Relaxed structures: TiSi

Biaxial strain was applied to TiSi in the (001) plane. Positive strain is tensile. The atoms and the rest of the lattice relaxed, so that the only stress is the imposed one.

TiSi (Cmmm), -1.5% biaxial strain in the (001) plane, relaxed in PBE (VASP):
{"group": "Cmmm", "cell": {"a": 3.599, "b": 4.125, "c": 3.859}, "sites": [["Si", "2d", 0, 0, 0.5], ["Ti", "2b", 0, 0.5, 0]]}

TiSi (Cmmm), +1.5% biaxial strain in the (001) plane, relaxed in PBE (VASP):
{"group": "Cmmm", "cell": {"a": 3.709, "b": 4.251, "c": 3.766}, "sites": [["Si", "2d", 0, 0, 0.5], ["Ti", "2b", 0, 0.5, 0]]}

TiSi (Cmmm), +3% biaxial strain in the (001) plane, relaxed in PBE (VASP):
{"group": "Cmmm", "cell": {"a": 3.764, "b": 4.314, "c": 3.719}, "sites": [["Si", "2d", 0, 0, 0.5], ["Ti", "2b", 0, 0.5, 0]]}

TiSi (Cmmm), +3% biaxial strain in the (001) plane, other dimensions held, relaxed in PBE (VASP):
{"group": "Cmmm", "cell": {"a": 3.764, "b": 4.314, "c": 3.809}, "sites": [["Si", "2d", 0, 0, 0.5], ["Ti", "2b", 0, 0.5, 0]]}
